Crystal record: Nb2Ru7Co (P3m1)

Nb2Ru7Co was modelled from Mo2Ru7Co (P3m1; itself made from Ru by substitution) by replacing Mo by Nb.

How was it computed?
The DFT code relaxed the cell in r2SCAN, with the DFT code's soft PAW datasets, plane waves to 500 eV, Gaussian smearing of 0.1 eV. A copy was also relaxed with the hybrid HSE06.

Computing times, on virtual CPUs of a shared AMD EPYC server
Method | k-points | One run
r2SCAN | 13×13×2 | 3.6 min on 1 CPU
r2SCAN (second run) | 13×13×2 | 2.8 min on 2 CPUs
HSEsol | 12×12×2 | 70 s on 16 CPUs
HSE06 | 12×12×2 | 93 s on 16 CPUs
One run is the wall time to compute the 10-atom cell from scratch, at fixed geometry with those k-points, plus any analysis of its bands, orbitals and charges, which differs between methods.

r2SCAN tends to overstate a metal's moments. HSE06 tends to make a metal's bands too wide and its moments too large, so a GGA is often nearer to measurement. The density of states is a broadened average over interpolated bands, and can be 20% or more from the value at the Fermi level itself. Bulk Nb2Ru7Co was computed with parallel spins. At its relaxed geometry under PBEsol, one antiparallel start ends within 15 meV per magnetic atom, so the true order is left open. That test may not hold for r2SCAN, which finds much larger moments.

Where are the atoms?
data_Nb2Ru7Co
_symmetry_space_group_name_H-M 'P3m1'
_symmetry_Int_Tables_number 156
_cell_length_a 2.734
_cell_length_b 2.734
_cell_length_c 21.82
_cell_angle_alpha 90
_cell_angle_beta 90
_cell_angle_gamma 120
loop_
_atom_site_label
_atom_site_fract_x
_atom_site_fract_y
_atom_site_fract_z
Co1 0.3333 0.6667 0.6564
Nb1 0.3333 0.6667 0.0491
Nb2 0.6667 0.3333 0.5545
Ru1 0.6667 0.3333 0.1575
Ru2 0.3333 0.6667 0.254
Ru3 0.6667 0.3333 0.3499
Ru4 0.3333 0.6667 0.4462
Ru5 0.6667 0.3333 0.7486
Ru6 0.3333 0.6667 0.8436
Ru7 0.6667 0.3333 0.9402

What does the calculation predict?
Property | Method and value
Formation energy (eV/atom) | r2SCAN gives 0.084
Spin moment per atom (μB) | r2SCAN gives 0.13, HSE06 gives 0.23
Volume per atom (Å³) | r2SCAN gives 14.12
Density of states at E_F (states/eV per atom) | r2SCAN gives 0.86, HSE06 gives 0.62

It has no band gap in r2SCAN, and the states at the Fermi level are mainly Ru d. It has none in HSEsol or HSE06 either.

What is known of its stability?
At 0 K, the machine-learned potential PET-OMat-S finds no imaginary vibration in a supercell of 40 atoms. In r2SCAN it is unstable against its elements.